Relaxed structures: HfTiGe2Si2

The amount of Sn in HfTiGe2Si2 was varied, by putting it in place of one Si atom in cells of 36, 24 and 12 atoms. In each cell the atoms and the lattice relaxed.

Sn substituting for Si in HfTiGe2Si2 (F222), 8.33% Sn, relaxed in PBE:
36
Lattice="-7.5122 4.391 0 3.8389 6.5677 4.4742 3.8395 6.5687 -4.4763" pbc="T T T"
Si -2.441 10.226 -4.467
Ti 1.308 6.637 -2.324
Ge -1.154 5.096 -2.232
Ti -3.704 6.572 -2.233
Ge -1.243 8.072 -2.248
Ge 3.803 8.058 -2.239
Ge -3.667 9.481 -2.234
Ge 1.383 9.473 -2.239
Ti 3.817 10.93 -2.153
Ti -1.166 10.963 -2.239
Ge 1.315 12.448 -2.23
Si -1.228 0.753 0.002
Si -1.297 3.67 0.011
Si -3.694 5.087 0.008
Sn 1.323 5.101 -0.001
Hf -6.222 6.519 -0.005
Hf -1.256 6.609 -0.001
Si -3.678 8.025 -0.001
Si 1.285 8.087 -0.012
Si -1.126 9.48 -0.009
Si 3.86 9.458 -0.003
Hf 6.398 10.947 -0.002
Hf -3.614 10.98 0.003
Hf 1.368 10.957 0.001
Si -1.15 12.436 -0.011
Si 3.886 12.416 -0.002
Si 1.409 13.864 -0.002
Hf 3.922 15.325 -0.004
Ge -4.941 7.3 2.232
Ge 0.113 7.263 2.231
Ti -2.425 8.76 2.232
Ti 2.594 8.764 2.236
Ge 5.072 10.122 2.161
Ge 0.065 10.243 2.236
Ge -2.306 11.629 2.236
Ge 2.627 5.939 2.312

Sn substituting for Si in HfTiGe2Si2 (F222), 12.5% Sn, relaxed in PBE:
24
Lattice="-1.1939 6.603 4.479 -1.193 6.6044 -4.4808 -6.3392 -2.1998 -4.479" pbc="T T T"
Ge -7.576 5.907 -6.708
Ti -5.073 4.377 -6.632
Hf -5.11 0.035 -4.479
Si -5.016 2.897 -4.488
Hf -7.468 4.427 -4.469
Hf -2.489 4.409 -4.48
Si -4.995 5.874 -4.48
Si -7.488 7.331 -4.48
Hf -4.948 8.739 -4.492
Si -7.53 10.275 -4.455
Ge -3.727 0.661 -2.257
Ge -3.815 3.563 -2.318
Ti -3.729 6.676 -2.329
Ge -6.291 8.106 -2.253
Ge -3.661 9.547 -2.256
Ti -6.296 2.196 -2.238
Ge -6.171 5.125 -2.223
Ge -1.202 5.109 -2.226
Si -1.218 0.748 0.008
Si -1.203 3.656 0
Sn -3.713 5.123 0
Si -3.734 8.123 -0.027
Ti -2.43 8.81 2.237
Ge -2.403 5.978 2.317

Sn substituting for Si in HfTiGe2Si2 (F222), 25% Sn, relaxed in PBE:
12
Lattice="-2.5992 -4.4468 -0.0012 3.8052 -2.2255 -4.5073 3.8064 -2.2236 4.5073" pbc="T T T"
Ge 1.149 -5.29 -2.318
Ge 3.806 -3.782 -2.256
Ti 3.697 -6.693 -2.16
Hf 6.243 -6.632 -0.001
Si 3.808 -5.209 -0.001
Sn 1.247 -3.712 -0.001
Si 6.361 -3.718 0
Hf 3.895 -2.276 0
Si 1.196 -0.699 0
Ti 5.047 -4.384 2.159
Ge 2.564 -5.907 2.255
Ge 2.574 -2.852 2.316
